VFeN2 (P-4m2)

The starting structure is that of FeN (F-43m), with 1/2 of the Fe replaced by V in one ordered arrangement.

Quantum ESPRESSO relaxed the cell in PBEsol, with GBRV 1.5 ultrasoft PBEsol pseudopotentials, cutoffs of 40 Ry for the orbitals and 320 Ry for the density, and Gaussian smearing of 0.1 eV. That geometry also served for r2SCAN (VASP). A copy was also relaxed with the machine-learned potential MACE-MPA-0.

Computing times, on virtual CPUs of a shared server
Method | k-points | One run
PBEsol (Quantum ESPRESSO) | 12×12×9 | 2.2 min on 2 CPUs
r2SCAN (VASP) | 12×12×9 | not given
MACE-MPA-0 | n/a | under 1 s on 1 CPU
One run is the wall time to compute the 4-atom cell from scratch, at fixed geometry with those k-points, plus any analysis of its bands, orbitals and charges, which differs between methods.

The density of states is a broadened average over interpolated bands, and can be 20% or more from the value at the Fermi level itself. The Fermi velocity is from interpolated bands, which at times puts it 10 to 20% too low. The spins were started parallel, and another order may lie lower.

Property | PBEsol | MACE-MPA-0 | r2SCAN
Formation energy (eV/atom) | −0.645 | −0.530 | n/a
Spin moment per atom (μB) | 0.15 | n/a | 0.77
Volume per atom (Å³) | 9.82 | 9.83 | n/a
Density of states at E_F (states/eV per atom) | 0.77 | n/a | 0.70
Mean Fermi velocity (10⁵ m/s) | 2.2 | n/a | 2.5

It has no band gap in PBEsol, and the states at the Fermi level are mainly Fe d and V d.

At 0 K, MACE-MPA-0 finds it unstable, with imaginary vibration at the zone centre (down to 45i cm⁻¹).

The crystal is tetragonal (P-4m2). Its primitive cell in JSON:
{"lattice_angstrom": [[3.0558, 0.0, 0.0], [0.0, 0.0, -3.0558], [0.0, 4.2084, 0.0]], "species": ["N", "N", "V", "Fe"], "fractional": [[0.5, 0.0, 0.259], [0.0, 0.5, 0.741], [0.0, 0.0, 0.0], [0.5, 0.5, 0.5]]}